MgZrPdCd (F-43m)

This crystal was derived from MgZrPdZn (F-43m) by replacing Zn by Cd.

How was it computed?
We optimised the atoms and lattice with plane-wave PBEsol in VASP, keeping the symmetry. For comparison we relaxed it with the machine-learned potential PET-OMat-S, r2SCAN (VASP) and MS-B86bl (VASP).

Computing times, on virtual CPUs of a shared AMD EPYC server
Method | k-points | One run
PBEsol (VASP) | 10×10×10 | not given
r2SCAN (VASP) | 10×10×10 | not given
MS-B86bl (VASP) | 10×10×10 | not given
PET-OMat-S | n/a | under 1 s on 1 CPU
PBEsol+DMFT (w2dynamics) | 16×16×16 | 6.5 min on 8 CPUs
One run is the wall time to compute the 4-atom cell from scratch, at fixed geometry with those k-points, plus any analysis of its bands, orbitals and charges, which differs between methods. DMFT's k-points and times are for primitive cells, which can have fewer atoms, and one run covers its bands and all the iterations of its loop.

The Fermi velocity is from interpolated bands, which at times puts it 10 to 20% too low. MS-B86bl is a meta-GGA “made simple”, meant for molecules on metals. The density of states is a broadened average over interpolated bands, and can be 20% or more from the value at the Fermi level itself.

Where are the atoms?
{"space_group": "F-43m (No. 216)", "abc_angstrom": [6.655, 6.655, 6.655], "angles": [90, 90, 90], "sites": [["Mg", "4a", 0, 0, 0], ["Cd", "4d", 0.25, 0.25, 0.75], ["Zr", "4b", 0, 0, 0.5], ["Pd", "4c", 0.25, 0.25, 0.25]]}

What does the calculation predict?
Property | PBEsol | PET-OMat-S | r2SCAN | MS-B86bl
Formation energy (eV/atom) | −0.405 | −0.388 | −0.413 | −0.439
Volume per atom (Å³) | 18.42 | 19.19 | 18.82 | 18.91
Bulk modulus (GPa) | 109 | 95 | 106 | n/a
Density of states at E_F (states/eV per atom) | 0.51 | n/a | 0.49 | 0.51
Shear modulus (GPa) | 36 | 31 | 35 | n/a
Debye temperature from elasticity (K) | 275 | 259 | 274 | n/a
Highest phonon at Γ (cm⁻¹) | 244 | 230 | 241 | n/a
Mean Fermi velocity (10⁵ m/s) | 4.2 | n/a | 4.4 | 4.4

It has no band gap in PBEsol, and the states at the Fermi level are mainly Zr d and Pd d. Dynamical mean-field theory (PBEsol+DMFT in w2dynamics; U = 5.1 eV and J = 0.7 eV on Pd d) describes the paramagnet at 600 K. Such results depend on U and J. The paramagnet is a Fermi liquid. It has a mass enhancement of 1.0 and no large unscreened d moment.

What is known of its stability?
At 0 K, PBEsol finds no imaginary vibration at the zone centre.